Relaxed structures: AlN

Superlattices of AlN and GaN were built with (001) interfaces. Each has n planes of Al and then n of Ga, and n was varied. Each stands free: its atoms and lattice relaxed, so the two kinds of layer share one in-plane lattice. The two pure crystals are given unstrained, in the same structure.

AlGaN2 (P-4m2), 1 + 1 superlattice, relaxed in PBE (GPAW):
{"group": "P-4m2", "cell": {"a": 3.19, "c": 4.496}, "sites": [["Al", "1c", 0.5, 0.5, 0.5], ["Ga", "1a", 0, 0, 0], ["N", "2g", 0, 0.5, 0.265]]}
